Relaxed structures: La2Pt2In

Films of La2Pt2In with (100) faces were cut to different thicknesses. Each has the bulk's composition, and bare surfaces. Indices refer to the conventional cell of the ordered crystal (P4/mbm). The in-plane lattice was held at the bulk's, and all atoms relaxed.

The (100) surface of La2Pt2In (P4/mbm), 3.9 Å film, relaxed in r2SCAN (VASP):
5
Lattice="7.9592 0 0 0 3.9115 0 0 0 15.7037" pbc="T T F"
La 7.779 0 6.14
Pt 1.376 1.956 7.802
In 3.98 1.956 7.852
Pt 6.583 1.956 7.902
La 0.18 0 9.564

The (100) surface of La2Pt2In (P4/mbm), 3.9 Å film, relaxed in PBEsol (VASP):
5
Lattice="7.8446 0 0 0 3.8769 0 0 0 15.7037" pbc="T T F"
La 7.689 0 6.147
Pt 1.351 1.938 7.798
In 3.922 1.938 7.852
Pt 6.493 1.938 7.906
La 0.156 0 9.557

The (100) surface of La2Pt2In (P4/mbm), 7.8 Å film, relaxed in r2SCAN (VASP):
10
Lattice="7.9592 0 0 0 3.9115 0 0 0 19.6208" pbc="T T F"
La 6.82 0 6.55
Pt 1.11 1.956 6.959
In 3.924 1.956 7.852
Pt 6.699 1.956 8.67
La 1.346 0 9.164
La 5.325 0 10.456
Pt 2.719 1.956 10.951
In 7.903 1.956 11.769
Pt 5.089 1.956 12.662
La 2.84 0 13.07

The (100) surface of La2Pt2In (P4/mbm), 7.8 Å film, relaxed in PBEsol (VASP):
10
Lattice="7.8446 0 0 0 3.8769 0 0 0 19.6208" pbc="T T F"
La 6.751 0 6.551
Pt 1.115 1.938 7.023
In 3.846 1.938 7.87
Pt 6.595 1.938 8.645
La 1.305 0 9.209
La 5.227 0 10.412
Pt 2.673 1.938 10.975
In 7.768 1.938 11.751
Pt 5.037 1.938 12.598
La 2.828 0 13.07

The (100) surface of La2Pt2In (P4/mbm), 11.8 Å film, relaxed in r2SCAN (VASP):
15
Lattice="7.9592 0 0 0 3.9115 0 0 0 23.5378" pbc="T T F"
La 6.94 0 6.489
Pt 1.18 1.956 6.915
In 4 1.956 7.8
Pt 6.804 1.956 8.66
La 1.358 0 9.202
La 5.394 0 10.429
Pt 2.988 1.956 10.656
In 0 1.956 11.769
Pt 4.971 1.956 12.882
La 2.565 0 13.109
La 6.601 0 14.336
Pt 1.155 1.956 14.878
In 3.959 1.956 15.738
Pt 6.779 1.956 16.623
La 1.019 0 17.049

The (100) surface of La2Pt2In (P4/mbm), 11.8 Å film, relaxed in PBEsol (VASP):
15
Lattice="7.8446 0 0 0 3.8769 0 0 0 23.5378" pbc="T T F"
La 6.839 0 6.54
Pt 1.167 1.938 6.988
In 3.93 1.938 7.856
Pt 6.713 1.938 8.696
La 1.333 0 9.238
La 5.3 0 10.435
Pt 2.924 1.938 10.708
In 0 1.938 11.769
Pt 4.92 1.938 12.83
La 2.545 0 13.103
La 6.511 0 14.3
Pt 1.132 1.938 14.842
In 3.914 1.938 15.682
Pt 6.678 1.938 16.55
La 1.006 0 16.998
